Relaxed structures: MoReS4

Biaxial strain was applied to a sheet of MoReS4 in its plane. Positive strain is tensile. Only the atoms relaxed in the strained cells.

A sheet of MoReS4, relaxed in optB88-vdW (CP2K):
6
Lattice="5.5758 0 0 0 3.1571 0 0 0 16.2796" pbc="T T F"
S 3.267 1.579 6.492
S 0.476 0 6.632
Mo 2.447 0 8.14
Re 4.995 1.579 8.14
S 0.476 0 9.648
S 3.267 1.579 9.787

A sheet of MoReS4, +1.5% biaxial strain in its plane, relaxed in r2SCAN (VASP):
6
Lattice="5.6531 0 0 0 3.2142 0 0 0 16.2796" pbc="T T F"
S 3.316 1.607 6.587
S 0.472 0 6.675
Mo 2.447 0 8.14
Re 5.109 1.607 8.14
S 0.472 0 9.605
S 3.316 1.607 9.692

A sheet of MoReS4, +1.5% biaxial strain in its plane, relaxed in optB88-vdW (CP2K):
6
Lattice="5.6595 0 0 0 3.2038 0 0 0 16.2796" pbc="T T F"
S 3.319 1.602 6.532
S 0.477 0 6.649
Mo 2.47 0 8.14
Re 5.088 1.602 8.14
S 0.477 0 9.631
S 3.319 1.602 9.748

A sheet of MoReS4, +3% biaxial strain in its plane, relaxed in r2SCAN (VASP):
6
Lattice="5.7366 0 0 0 3.2617 0 0 0 16.2796" pbc="T T F"
S 3.371 1.631 6.618
S 0.473 0 6.689
Mo 2.465 0 8.14
Re 5.205 1.631 8.14
S 0.473 0 9.59
S 3.371 1.631 9.661

A sheet of MoReS4, +3% biaxial strain in its plane, relaxed in optB88-vdW (CP2K):
6
Lattice="5.7432 0 0 0 3.2512 0 0 0 16.2796" pbc="T T F"
S 3.376 1.626 6.575
S 0.475 0 6.664
Mo 2.484 0 8.14
Re 5.191 1.626 8.14
S 0.475 0 9.616
S 3.376 1.626 9.705

A sheet of MoReS4, +4.5% biaxial strain in its plane, relaxed in r2SCAN (VASP):
6
Lattice="5.8201 0 0 0 3.3092 0 0 0 16.2796" pbc="T T F"
S 3.424 1.655 6.642
S 0.475 0 6.702
Mo 2.487 0 8.14
Re 5.297 1.655 8.14
S 0.475 0 9.578
S 3.424 1.655 9.638

A sheet of MoReS4, +4.5% biaxial strain in its plane, relaxed in PBEsol (GPAW):
6
Lattice="5.7026 0 0 0 3.2213 0 0 0 16.2796" pbc="T T F"
S 3.349 1.611 6.608
S 0.474 0 6.694
Mo 2.461 0 8.14
Re 5.158 1.611 8.14
S 0.474 0 9.586
S 3.349 1.611 9.671

A sheet of MoReS4, +4.5% biaxial strain in its plane, relaxed in optB88-vdW (CP2K):
6
Lattice="5.8268 0 0 0 3.2985 0 0 0 16.2796" pbc="T T F"
S 3.43 1.649 6.605
S 0.475 0 6.676
Mo 2.502 0 8.14
Re 5.286 1.649 8.14
S 0.475 0 9.603
S 3.43 1.649 9.675
